Relaxed structures: Ti2Ni

Hydrostatic pressure was applied to Ti2Ni. The atoms and the lattice relaxed at each pressure.

Ti2Ni (Fd-3m), at 1.5 GPa, relaxed in PBEsol (VASP):
{"group": "Fd-3m", "origin": 2, "cell": {"a": 11.095}, "sites": [["Ni", "32e", 0.0367, 0.0367, 0.7133], ["Ti", "16d", 0, 0, 0.5], ["Ti", "48f", 0.0622, 0.375, 0.375]]}

Ti2Ni (Fd-3m), at 3 GPa, relaxed in PBEsol (VASP):
{"group": "Fd-3m", "origin": 2, "cell": {"a": 11.061}, "sites": [["Ni", "32e", 0.0368, 0.0368, 0.7132], ["Ti", "16d", 0, 0, 0.5], ["Ti", "48f", 0.0622, 0.375, 0.375]]}

Ti2Ni (Fd-3m), at 4.5 GPa, relaxed in PBEsol (VASP):
{"group": "Fd-3m", "origin": 2, "cell": {"a": 11.028}, "sites": [["Ni", "32e", 0.0369, 0.0369, 0.7131], ["Ti", "16d", 0, 0, 0.5], ["Ti", "48f", 0.0621, 0.375, 0.375]]}

Ti2Ni (Fd-3m), at 6 GPa, relaxed in PBEsol (VASP):
{"group": "Fd-3m", "origin": 2, "cell": {"a": 10.996}, "sites": [["Ni", "32e", 0.037, 0.037, 0.713], ["Ti", "16d", 0, 0, 0.5], ["Ti", "48f", 0.062, 0.375, 0.375]]}

Ti2Ni (Fd-3m), at 6 GPa, relaxed in r2SCAN (VASP):
{"group": "Fd-3m", "origin": 2, "cell": {"a": 11.11}, "sites": [["Ni", "32e", 0.0346, 0.0346, 0.2154], ["Ti", "16c", 0, 0, 0], ["Ti", "48f", 0.0613, 0.375, 0.875]]}
